PbPd6Bi (Amm2)

PbPd6Bi was derived from ZrPd6Bi (P4/mmm) by replacing Zr by Pb, then rearranging the Pb and Bi atoms into a pattern of space group Amm2.

Method
The geometry is from r2SCAN (our DFT code, 500 eV cutoff) under symmetry constraints. Single-point runs followed with the hybrid HSE06 (our DFT code). Values from PBEsol (our DFT code) follow a separate relaxation.

Computing times, on virtual CPUs of a shared AMD EPYC server
Method | k-points | One run
r2SCAN (our DFT code) | 6×4×6 | 3.4 min on 4 CPUs
r2SCAN (VASP) | 6×4×6 | not given
PBEsol (our DFT code) | 6×4×6 | 4.3 min on 2 CPUs
HSE06 (our DFT code) | 6×4×6 | 3.1 min on 16 CPUs
One run is the wall time to compute the 24-atom cell from scratch, at fixed geometry with those k-points, plus any analysis of its bands, orbitals and charges, which differs between methods.

HSE06 tends to make a metal's bands too wide and its moments too large, so a GGA is often nearer to measurement. The density of states is a broadened average over interpolated bands, and can be 20% or more from the value at the Fermi level itself. The k-mesh alone can make changes of about 3% in the density of states, so its trend here is hardly resolved.

Structure
data_PbPd6Bi
_symmetry_space_group_name_H-M 'Amm2'
_symmetry_Int_Tables_number 38
_cell_length_a 8.166
_cell_length_b 5.787
_cell_length_c 17.316
_cell_angle_alpha 90
_cell_angle_beta 90
_cell_angle_gamma 90
loop_
_atom_site_label
_atom_site_fract_x
_atom_site_fract_y
_atom_site_fract_z
Pb1 0 0 0.9999
Pb2 0 0 0.3339
Bi1 0 0 0.6662
Pd1 0 0 0.4998
Pd2 0 0 0.8336
Pd3 0 0 0.1666
Pd4 0.5 0 0.4999
Pd5 0.5 0 0.8337
Pd6 0.5 0 0.1664
Pd7 0.2492 0.2507 0.417
Pd8 0.2492 0.249 0.2504
Pd9 0.2503 0.2483 0.0827
Pb3 0.5 0 0.9995
Bi2 0.5 0 0.3339
Bi3 0.5 0 0.6666

Stability
At 0 K, the machine-learned potential MACE-MPA-0 finds no imaginary vibration in a supercell of 48 atoms.

Properties
Property | r2SCAN | HSE06 | PBEsol
Formation energy (eV/atom) | −0.279 | n/a | −0.276
Volume per atom (Å³) | 17.05 | n/a | 16.62
Density of states within 0.4 eV of E_F (states/eV per atom) | 0.43 | 0.34 | 0.44

It has no band gap in r2SCAN. It has none in HSE06 either.